Relaxed structures: In6N3PAs2

Hydrostatic pressure was applied to In6N3PAs2. The atoms and the lattice relaxed at each pressure.

In6N3PAs2 (P31m), relaxed in r2SCAN+D3(BJ)-ATM:
{"group": "P31m", "cell": {"a": 6.687, "c": 6.475}, "sites": [["As", "2b", "1/3", "2/3", 0.6322], ["In", "1a", 0, 0, 0.0258], ["In", "2b", "1/3", "2/3", 0.0378], ["In", "3c", 0, 0.6741, 0.4544], ["N", "3c", 0, 0.6692, 0.1203], ["P", "1a", 0, 0, 0.6301]]}

In6N3PAs2 (P31m), relaxed in HSE06:
{"group": "P31m", "cell": {"a": 6.701, "c": 6.477}, "sites": [["As", "2b", "1/3", "2/3", 0.6313], ["In", "1a", 0, 0, 0.0257], ["In", "2b", "1/3", "2/3", 0.0376], ["In", "3c", 0, 0.6742, 0.4547], ["N", "3c", 0, 0.6692, 0.121], ["P", "1a", 0, 0, 0.6294]]}

In6N3PAs2 (P31m), at 2 GPa, relaxed in r2SCAN:
{"group": "P31m", "cell": {"a": 6.655, "c": 6.454}, "sites": [["As", "2b", "1/3", "2/3", 0.6329], ["In", "1a", 0, 0, 0.0257], ["In", "2b", "1/3", "2/3", 0.0378], ["In", "3c", 0, 0.6741, 0.4542], ["N", "3c", 0, 0.6692, 0.1198], ["P", "1a", 0, 0, 0.6308]]}

In6N3PAs2 (P31m), at 2 GPa, relaxed in PBEsol:
{"group": "P31m", "cell": {"a": 6.603, "c": 6.47}, "sites": [["As", "2b", "1/3", "2/3", 0.6351], ["In", "1a", 0, 0, 0.0263], ["In", "2b", "1/3", "2/3", 0.0396], ["In", "3c", 0, 0.6742, 0.4514], ["N", "3c", 0, 0.6693, 0.1192], ["P", "1a", 0, 0, 0.6324]]}

In6N3PAs2 (P31m), at 2 GPa, relaxed in r2SCAN+D3(BJ)-ATM:
{"group": "P31m", "cell": {"a": 6.631, "c": 6.438}, "sites": [["As", "2b", "1/3", "2/3", 0.6335], ["In", "1a", 0, 0, 0.0257], ["In", "2b", "1/3", "2/3", 0.038], ["In", "3c", 0, 0.6741, 0.4539], ["N", "3c", 0, 0.6691, 0.1195], ["P", "1a", 0, 0, 0.6312]]}

In6N3PAs2 (P31m), at 2 GPa, relaxed in HSE06:
{"group": "P31m", "cell": {"a": 6.644, "c": 6.441}, "sites": [["As", "2b", "1/3", "2/3", 0.6326], ["In", "1a", 0, 0, 0.0255], ["In", "2b", "1/3", "2/3", 0.0378], ["In", "3c", 0, 0.6742, 0.4542], ["N", "3c", 0, 0.6692, 0.1202], ["P", "1a", 0, 0, 0.6305]]}

In6N3PAs2 (P31m), at 4 GPa, relaxed in r2SCAN:
{"group": "P31m", "cell": {"a": 6.603, "c": 6.42}, "sites": [["As", "2b", "1/3", "2/3", 0.634], ["In", "1a", 0, 0, 0.0255], ["In", "2b", "1/3", "2/3", 0.038], ["In", "3c", 0, 0.6741, 0.4537], ["N", "3c", 0, 0.6691, 0.1191], ["P", "1a", 0, 0, 0.6318]]}

In6N3PAs2 (P31m), at 4 GPa, relaxed in PBEsol:
{"group": "P31m", "cell": {"a": 6.549, "c": 6.436}, "sites": [["As", "2b", "1/3", "2/3", 0.6364], ["In", "1a", 0, 0, 0.026], ["In", "2b", "1/3", "2/3", 0.0397], ["In", "3c", 0, 0.6742, 0.4509], ["N", "3c", 0, 0.6693, 0.1186], ["P", "1a", 0, 0, 0.6334]]}

In6N3PAs2 (P31m), at 4 GPa, relaxed in r2SCAN+D3(BJ)-ATM:
{"group": "P31m", "cell": {"a": 6.58, "c": 6.406}, "sites": [["As", "2b", "1/3", "2/3", 0.6346], ["In", "1a", 0, 0, 0.0255], ["In", "2b", "1/3", "2/3", 0.0381], ["In", "3c", 0, 0.6741, 0.4534], ["N", "3c", 0, 0.6691, 0.1188], ["P", "1a", 0, 0, 0.6323]]}

In6N3PAs2 (P31m), at 4 GPa, relaxed in HSE06:
{"group": "P31m", "cell": {"a": 6.592, "c": 6.408}, "sites": [["As", "2b", "1/3", "2/3", 0.6337], ["In", "1a", 0, 0, 0.0253], ["In", "2b", "1/3", "2/3", 0.0379], ["In", "3c", 0, 0.6742, 0.4538], ["N", "3c", 0, 0.6691, 0.1195], ["P", "1a", 0, 0, 0.6315]]}

In6N3PAs2 (P31m), at 6 GPa, relaxed in r2SCAN:
{"group": "P31m", "cell": {"a": 6.555, "c": 6.39}, "sites": [["As", "2b", "1/3", "2/3", 0.6351], ["In", "1a", 0, 0, 0.0254], ["In", "2b", "1/3", "2/3", 0.0381], ["In", "3c", 0, 0.6741, 0.4533], ["N", "3c", 0, 0.6691, 0.1185], ["P", "1a", 0, 0, 0.6328]]}

In6N3PAs2 (P31m), at 6 GPa, relaxed in PBEsol:
{"group": "P31m", "cell": {"a": 6.499, "c": 6.408}, "sites": [["As", "2b", "1/3", "2/3", 0.6376], ["In", "1a", 0, 0, 0.0257], ["In", "2b", "1/3", "2/3", 0.0397], ["In", "3c", 0, 0.6742, 0.4504], ["N", "3c", 0, 0.6693, 0.118], ["P", "1a", 0, 0, 0.6345]]}

In6N3PAs2 (P31m), at 6 GPa, relaxed in r2SCAN+D3(BJ)-ATM:
{"group": "P31m", "cell": {"a": 6.533, "c": 6.377}, "sites": [["As", "2b", "1/3", "2/3", 0.6357], ["In", "1a", 0, 0, 0.0253], ["In", "2b", "1/3", "2/3", 0.0382], ["In", "3c", 0, 0.6741, 0.453], ["N", "3c", 0, 0.6691, 0.1183], ["P", "1a", 0, 0, 0.6332]]}

In6N3PAs2 (P31m), at 6 GPa, relaxed in HSE06:
{"group": "P31m", "cell": {"a": 6.545, "c": 6.378}, "sites": [["As", "2b", "1/3", "2/3", 0.6348], ["In", "1a", 0, 0, 0.0252], ["In", "2b", "1/3", "2/3", 0.038], ["In", "3c", 0, 0.6742, 0.4533], ["N", "3c", 0, 0.6691, 0.119], ["P", "1a", 0, 0, 0.6325]]}

In6N3PAs2 (P31m), at 8 GPa, relaxed in r2SCAN:
{"group": "P31m", "cell": {"a": 6.51, "c": 6.362}, "sites": [["As", "2b", "1/3", "2/3", 0.6361], ["In", "1a", 0, 0, 0.0252], ["In", "2b", "1/3", "2/3", 0.0382], ["In", "3c", 0, 0.674, 0.4528], ["N", "3c", 0, 0.6691, 0.118], ["P", "1a", 0, 0, 0.6336]]}

In6N3PAs2 (P31m), at 8 GPa, relaxed in PBEsol:
{"group": "P31m", "cell": {"a": 6.453, "c": 6.383}, "sites": [["As", "2b", "1/3", "2/3", 0.6387], ["In", "1a", 0, 0, 0.0255], ["In", "2b", "1/3", "2/3", 0.0398], ["In", "3c", 0, 0.6742, 0.4498], ["N", "3c", 0, 0.6693, 0.1176], ["P", "1a", 0, 0, 0.6354]]}

In6N3PAs2 (P31m), at 8 GPa, relaxed in r2SCAN+D3(BJ)-ATM:
{"group": "P31m", "cell": {"a": 6.49, "c": 6.351}, "sites": [["As", "2b", "1/3", "2/3", 0.6366], ["In", "1a", 0, 0, 0.0251], ["In", "2b", "1/3", "2/3", 0.0383], ["In", "3c", 0, 0.674, 0.4525], ["N", "3c", 0, 0.6691, 0.1178], ["P", "1a", 0, 0, 0.634]]}

In6N3PAs2 (P31m), at 8 GPa, relaxed in HSE06:
{"group": "P31m", "cell": {"a": 6.501, "c": 6.352}, "sites": [["As", "2b", "1/3", "2/3", 0.6358], ["In", "1a", 0, 0, 0.025], ["In", "2b", "1/3", "2/3", 0.0381], ["In", "3c", 0, 0.6741, 0.4529], ["N", "3c", 0, 0.6691, 0.1185], ["P", "1a", 0, 0, 0.6333]]}
